Relaxed structures: Nb4AsP3

Biaxial strain was applied to Nb4AsP3 in the (001) plane. Positive strain is tensile. Indices refer to the conventional cell of the ordered crystal (Pmm2). On the tetragonal axes of the simpler crystal in which P and As aren't told apart, (001) is of the type {001}. The atoms and the rest of the lattice relaxed, so that the only stress is the imposed one.

Nb4AsP3 (Pmm2), relaxed in MS-PBEl (VASP):
{"group": "Pmm2", "cell": {"a": 3.355, "b": 3.376, "c": 11.446}, "sites": [["As", "1c", 0.5, 0, 0.1673], ["Nb", "1a", 0, 0, 0.5018], ["Nb", "1b", 0, 0.5, 0.2561], ["Nb", "1c", 0.5, 0, 0.748], ["Nb", "1d", 0.5, 0.5, 0.9938], ["P", "1a", 0, 0, 0.9142], ["P", "1b", 0, 0.5, 0.6673], ["P", "1d", 0.5, 0.5, 0.4209]]}

Nb4AsP3 (Pmm2), relaxed in HSE06 (our DFT code):
{"group": "Pmm2", "cell": {"a": 3.341, "b": 3.358, "c": 11.444}, "sites": [["As", "1c", 0.5, 0, 0.1673], ["Nb", "1a", 0, 0, 0.5021], ["Nb", "1b", 0, 0.5, 0.2566], ["Nb", "1c", 0.5, 0, 0.748], ["Nb", "1d", 0.5, 0.5, 0.9938], ["P", "1a", 0, 0, 0.9137], ["P", "1b", 0, 0.5, 0.667], ["P", "1d", 0.5, 0.5, 0.421]]}

Nb4AsP3 (Pmm2), -1.5% biaxial strain in the (001) plane, relaxed in r2SCAN (our DFT code):
{"group": "Pmm2", "cell": {"a": 3.31, "b": 3.326, "c": 11.704}, "sites": [["As", "1c", 0.5, 0, 0.1663], ["Nb", "1a", 0, 0, 0.5028], ["Nb", "1b", 0, 0.5, 0.2575], ["Nb", "1c", 0.5, 0, 0.7486], ["Nb", "1d", 0.5, 0.5, 0.9943], ["P", "1a", 0, 0, 0.913], ["P", "1b", 0, 0.5, 0.6665], ["P", "1d", 0.5, 0.5, 0.4205]]}

Nb4AsP3 (Pmm2), -1.5% biaxial strain in the (001) plane, relaxed in PBEsol (our DFT code):
{"group": "Pmm2", "cell": {"a": 3.289, "b": 3.308, "c": 11.551}, "sites": [["As", "1c", 0.5, 0, 0.1664], ["Nb", "1a", 0, 0, 0.5027], ["Nb", "1b", 0, 0.5, 0.2574], ["Nb", "1c", 0.5, 0, 0.7483], ["Nb", "1d", 0.5, 0.5, 0.994], ["P", "1a", 0, 0, 0.9131], ["P", "1b", 0, 0.5, 0.6667], ["P", "1d", 0.5, 0.5, 0.4209]]}

Nb4AsP3 (Pmm2), -1.5% biaxial strain in the (001) plane, relaxed in MS-PBEl (VASP):
{"group": "Pmm2", "cell": {"a": 3.305, "b": 3.325, "c": 11.616}, "sites": [["As", "1c", 0.5, 0, 0.1664], ["Nb", "1a", 0, 0, 0.5026], ["Nb", "1b", 0, 0.5, 0.257], ["Nb", "1c", 0.5, 0, 0.7486], ["Nb", "1d", 0.5, 0.5, 0.9944], ["P", "1a", 0, 0, 0.9134], ["P", "1b", 0, 0.5, 0.6667], ["P", "1d", 0.5, 0.5, 0.4205]]}

Nb4AsP3 (Pmm2), -1.5% biaxial strain in the (001) plane, relaxed in HSE06 (our DFT code):
{"group": "Pmm2", "cell": {"a": 3.29, "b": 3.307, "c": 11.614}, "sites": [["As", "1c", 0.5, 0, 0.1664], ["Nb", "1a", 0, 0, 0.5027], ["Nb", "1b", 0, 0.5, 0.2573], ["Nb", "1c", 0.5, 0, 0.7486], ["Nb", "1d", 0.5, 0.5, 0.9944], ["P", "1a", 0, 0, 0.913], ["P", "1b", 0, 0.5, 0.6665], ["P", "1d", 0.5, 0.5, 0.4205]]}

Nb4AsP3 (Pmm2), -3% biaxial strain in the (001) plane, relaxed in r2SCAN (our DFT code):
{"group": "Pmm2", "cell": {"a": 3.259, "b": 3.276, "c": 11.89}, "sites": [["As", "1c", 0.5, 0, 0.1653], ["Nb", "1a", 0, 0, 0.5036], ["Nb", "1b", 0, 0.5, 0.2584], ["Nb", "1c", 0.5, 0, 0.7494], ["Nb", "1d", 0.5, 0.5, 0.9949], ["P", "1a", 0, 0, 0.9121], ["P", "1b", 0, 0.5, 0.6658], ["P", "1d", 0.5, 0.5, 0.4199]]}

Nb4AsP3 (Pmm2), -3% biaxial strain in the (001) plane, relaxed in PBEsol (our DFT code):
{"group": "Pmm2", "cell": {"a": 3.239, "b": 3.257, "c": 11.75}, "sites": [["As", "1c", 0.5, 0, 0.1653], ["Nb", "1a", 0, 0, 0.5036], ["Nb", "1b", 0, 0.5, 0.2585], ["Nb", "1c", 0.5, 0, 0.7492], ["Nb", "1d", 0.5, 0.5, 0.9947], ["P", "1a", 0, 0, 0.9121], ["P", "1b", 0, 0.5, 0.666], ["P", "1d", 0.5, 0.5, 0.4202]]}

Nb4AsP3 (Pmm2), -3% biaxial strain in the (001) plane, relaxed in MS-PBEl (VASP):
{"group": "Pmm2", "cell": {"a": 3.254, "b": 3.275, "c": 11.811}, "sites": [["As", "1c", 0.5, 0, 0.1653], ["Nb", "1a", 0, 0, 0.5034], ["Nb", "1b", 0, 0.5, 0.258], ["Nb", "1c", 0.5, 0, 0.7495], ["Nb", "1d", 0.5, 0.5, 0.9951], ["P", "1a", 0, 0, 0.9124], ["P", "1b", 0, 0.5, 0.666], ["P", "1d", 0.5, 0.5, 0.4198]]}

Nb4AsP3 (Pmm2), -3% biaxial strain in the (001) plane, relaxed in HSE06 (our DFT code):
{"group": "Pmm2", "cell": {"a": 3.24, "b": 3.257, "c": 11.805}, "sites": [["As", "1c", 0.5, 0, 0.1653], ["Nb", "1a", 0, 0, 0.5035], ["Nb", "1b", 0, 0.5, 0.2581], ["Nb", "1c", 0.5, 0, 0.7494], ["Nb", "1d", 0.5, 0.5, 0.9951], ["P", "1a", 0, 0, 0.9122], ["P", "1b", 0, 0.5, 0.6659], ["P", "1d", 0.5, 0.5, 0.4199]]}

Nb4AsP3 (Pmm2), -4.5% biaxial strain in the (001) plane, relaxed in r2SCAN (our DFT code):
{"group": "Pmm2", "cell": {"a": 3.209, "b": 3.225, "c": 12.093}, "sites": [["As", "1c", 0.5, 0, 0.1643], ["Nb", "1a", 0, 0, 0.5045], ["Nb", "1b", 0, 0.5, 0.2593], ["Nb", "1c", 0.5, 0, 0.7502], ["Nb", "1d", 0.5, 0.5, 0.9957], ["P", "1a", 0, 0, 0.9112], ["P", "1b", 0, 0.5, 0.6651], ["P", "1d", 0.5, 0.5, 0.4192]]}

Nb4AsP3 (Pmm2), -4.5% biaxial strain in the (001) plane, relaxed in PBEsol (our DFT code):
{"group": "Pmm2", "cell": {"a": 3.188, "b": 3.207, "c": 11.967}, "sites": [["As", "1c", 0.5, 0, 0.1641], ["Nb", "1a", 0, 0, 0.5047], ["Nb", "1b", 0, 0.5, 0.2595], ["Nb", "1c", 0.5, 0, 0.7501], ["Nb", "1d", 0.5, 0.5, 0.9956], ["P", "1a", 0, 0, 0.911], ["P", "1b", 0, 0.5, 0.6651], ["P", "1d", 0.5, 0.5, 0.4195]]}

Nb4AsP3 (Pmm2), -4.5% biaxial strain in the (001) plane, relaxed in MS-PBEl (VASP):
{"group": "Pmm2", "cell": {"a": 3.204, "b": 3.224, "c": 12.024}, "sites": [["As", "1c", 0.5, 0, 0.1642], ["Nb", "1a", 0, 0, 0.5044], ["Nb", "1b", 0, 0.5, 0.259], ["Nb", "1c", 0.5, 0, 0.7503], ["Nb", "1d", 0.5, 0.5, 0.9959], ["P", "1a", 0, 0, 0.9114], ["P", "1b", 0, 0.5, 0.6652], ["P", "1d", 0.5, 0.5, 0.4191]]}

Nb4AsP3 (Pmm2), -4.5% biaxial strain in the (001) plane, relaxed in HSE06 (our DFT code):
{"group": "Pmm2", "cell": {"a": 3.19, "b": 3.207, "c": 12.001}, "sites": [["As", "1c", 0.5, 0, 0.1643], ["Nb", "1a", 0, 0, 0.5044], ["Nb", "1b", 0, 0.5, 0.259], ["Nb", "1c", 0.5, 0, 0.7502], ["Nb", "1d", 0.5, 0.5, 0.9958], ["P", "1a", 0, 0, 0.9114], ["P", "1b", 0, 0.5, 0.6652], ["P", "1d", 0.5, 0.5, 0.4192]]}

Nb4AsP3 (Pmm2), -4.5% biaxial strain in the (001) plane, other dimensions held, relaxed in r2SCAN (our DFT code):
{"group": "Pmm2", "cell": {"a": 3.209, "b": 3.225, "c": 11.537}, "sites": [["As", "1c", 0.5, 0, 0.1653], ["Nb", "1a", 0, 0, 0.5033], ["Nb", "1b", 0, 0.5, 0.258], ["Nb", "1c", 0.5, 0, 0.7492], ["Nb", "1d", 0.5, 0.5, 0.9949], ["P", "1a", 0, 0, 0.9125], ["P", "1b", 0, 0.5, 0.6661], ["P", "1d", 0.5, 0.5, 0.4202]]}

Nb4AsP3 (Pmm2), -4.5% biaxial strain in the (001) plane, other dimensions held, relaxed in PBEsol (our DFT code):
{"group": "Pmm2", "cell": {"a": 3.188, "b": 3.207, "c": 11.381}, "sites": [["As", "1c", 0.5, 0, 0.1654], ["Nb", "1a", 0, 0, 0.5032], ["Nb", "1b", 0, 0.5, 0.2579], ["Nb", "1c", 0.5, 0, 0.7488], ["Nb", "1d", 0.5, 0.5, 0.9946], ["P", "1a", 0, 0, 0.9126], ["P", "1b", 0, 0.5, 0.6664], ["P", "1d", 0.5, 0.5, 0.4206]]}

Nb4AsP3 (Pmm2), -4.5% biaxial strain in the (001) plane, other dimensions held, relaxed in MS-PBEl (VASP):
{"group": "Pmm2", "cell": {"a": 3.204, "b": 3.224, "c": 11.446}, "sites": [["As", "1c", 0.5, 0, 0.1654], ["Nb", "1a", 0, 0, 0.5031], ["Nb", "1b", 0, 0.5, 0.2575], ["Nb", "1c", 0.5, 0, 0.7491], ["Nb", "1d", 0.5, 0.5, 0.995], ["P", "1a", 0, 0, 0.9129], ["P", "1b", 0, 0.5, 0.6663], ["P", "1d", 0.5, 0.5, 0.4202]]}

Nb4AsP3 (Pmm2), -4.5% biaxial strain in the (001) plane, other dimensions held, relaxed in HSE06 (our DFT code):
{"group": "Pmm2", "cell": {"a": 3.19, "b": 3.207, "c": 11.444}, "sites": [["As", "1c", 0.5, 0, 0.1654], ["Nb", "1a", 0, 0, 0.5032], ["Nb", "1b", 0, 0.5, 0.2578], ["Nb", "1c", 0.5, 0, 0.7491], ["Nb", "1d", 0.5, 0.5, 0.995], ["P", "1a", 0, 0, 0.9126], ["P", "1b", 0, 0.5, 0.6662], ["P", "1d", 0.5, 0.5, 0.4202]]}
